Trigonal NiAuIn from first principles

NiAuIn was modelled from NiCuIn (P3m1; itself made from Cu2In by substitution) by replacing Cu by Au.

PBEsol: plane-wave DFT (GPAW), gave the structure
SevenNet-l3i5: machine-learned potential, relaxed for itself
r2SCAN: meta-GGA DFT (VASP), relaxed for itself

Computing times, on virtual CPUs of a shared server
Method | k-points | One run
PBEsol (GPAW) | 8×8×3 | 2.3 min on 8 CPUs
r2SCAN (VASP) | 8×8×3 | not given
SevenNet-l3i5 | n/a | under 1 s on 1 CPU
One run is the wall time to compute the 12-atom cell from scratch, at fixed geometry with those k-points, plus any analysis of its bands, orbitals and charges, which differs between methods.

A machine-learned potential finds that this structure, once disturbed, distorts and gains at least 40 meV per atom. The density of states is a broadened average over interpolated bands, and can be 20% or more from the value at the Fermi level itself. The properties listed below are for a state with no moment on Ni.

The crystal is trigonal, P3m1 (No. 156), with a = 4.398 Å, c = 11.661 Å. Its sites are Ni 1a (0, 0, 0.9858), 1c (2/3, 1/3, 0.1021), 1a (0, 0, 0.7735), 1b (1/3, 2/3, 0.8925); Au 1a (0, 0, 0.2141), 1b (1/3, 2/3, 0.4145), 1a (0, 0, 0.5132), 1c (2/3, 1/3, 0.6122); In 1c (2/3, 1/3, 0.3286), 1b (1/3, 2/3, 0.1056), 1c (2/3, 1/3, 0.8769), 1b (1/3, 2/3, 0.6811).

Method | Formation energy (eV/atom) | Volume per atom (Å³) | Density of states within 0.4 eV of E_F (states/eV per atom)
PBEsol | −0.079 | 16.28 | 0.49
SevenNet-l3i5 | −0.071 | 17.21 | n/a
r2SCAN | n/a | 16.85 | 0.45

It has no band gap in PBEsol.

At 0 K, SevenNet-l3i5 finds a vibration that is very soft or unstable.